Relaxed structures: Tl3AsS3

In Tl3AsS3, a fraction x of the As atoms was replaced by Sb. Every composition used one cell of 21 atoms with 3 of these sites, and the atoms and the lattice relaxed.

Tl9SbAs2S9 (P3m1), relaxed in PBE (VASP):
{"group": "P3m1", "cell": {"a": 9.856, "c": 7.409}, "sites": [["As", "1b", "1/3", "2/3", 0.7573], ["As", "1c", "2/3", "1/3", 0.0973], ["S", "3d", 0.2125, 0.425, 0.6246], ["S", "3d", 0.2555, 0.1278, 0.3016], ["S", "3d", 0.546, 0.0921, 0.9629], ["Sb", "1a", 0, 0, 0.456], ["Tl", "3d", 0.201, 0.4019, 0.213], ["Tl", "3d", 0.2665, 0.1332, 0.89], ["Tl", "3d", 0.5359, 0.0718, 0.5461]]}
